Relaxed structures: TlTe

Biaxial strain was applied to TlTe in the (100) plane. Positive strain is tensile. The atoms and the rest of the lattice relaxed, so that the only stress is the imposed one.

TlTe (I4/mcm), relaxed in PBE (VASP):
{"group": "I4/mcm", "cell": {"a": 13.29, "c": 6.2}, "sites": [["Te", "4a", 0, 0, 0.25], ["Te", "4d", 0, 0.5, 0], ["Te", "8h", 0.1616, 0.3384, 0.5], ["Tl", "16k", 0.0796, 0.2289, 0]]}

TlTe (I4/mcm), -2% biaxial strain in the (100) plane, relaxed in PBE (VASP):
{"group": "Ibam", "cell": {"a": 13.024, "b": 13.604, "c": 6.076}, "sites": [["Te", "4a", 0, 0, 0.25], ["Te", "4d", 0, 0.5, 0], ["Te", "8j", 0.1589, 0.3367, 0.5], ["Tl", "8j", 0.0812, 0.2228, 0], ["Tl", "8j", 0.2332, 0.0792, 0.5]]}

TlTe (I4/mcm), -1% biaxial strain in the (100) plane, relaxed in PBE (VASP):
{"group": "Ibam", "cell": {"a": 13.157, "b": 13.432, "c": 6.138}, "sites": [["Te", "4a", 0, 0, 0.25], ["Te", "4d", 0, 0.5, 0], ["Te", "8j", 0.1606, 0.3377, 0.5], ["Tl", "8j", 0.0801, 0.2263, 0], ["Tl", "8j", 0.2309, 0.0793, 0.5]]}

TlTe (I4/mcm), +1% biaxial strain in the (100) plane, relaxed in PBE (VASP):
{"group": "Ibam", "cell": {"a": 13.167, "b": 13.423, "c": 6.262}, "sites": [["Te", "4a", 0, 0, 0.25], ["Te", "4d", 0, 0.5, 0], ["Te", "8j", 0.161, 0.3378, 0], ["Tl", "8j", 0.0798, 0.2272, 0.5], ["Tl", "8j", 0.2312, 0.0792, 0]]}

TlTe (I4/mcm), +2% biaxial strain in the (100) plane, relaxed in PBE (VASP):
{"group": "Ibam", "cell": {"a": 13.06, "b": 13.556, "c": 6.324}, "sites": [["Te", "4a", 0, 0, 0.25], ["Te", "4d", 0, 0.5, 0], ["Te", "8j", 0.1604, 0.3376, 0], ["Tl", "8j", 0.08, 0.2257, 0.5], ["Tl", "8j", 0.2329, 0.0791, 0]]}

TlTe (I4/mcm), +2% biaxial strain in the (100) plane, other dimensions held, relaxed in PBE (VASP):
{"group": "Ibam", "cell": {"a": 13.29, "b": 13.556, "c": 6.324}, "sites": [["Te", "4a", 0, 0, 0.25], ["Te", "4d", 0, 0.5, 0], ["Te", "8j", 0.1599, 0.3391, 0], ["Tl", "8j", 0.0798, 0.2271, 0.5], ["Tl", "8j", 0.2314, 0.0788, 0]]}
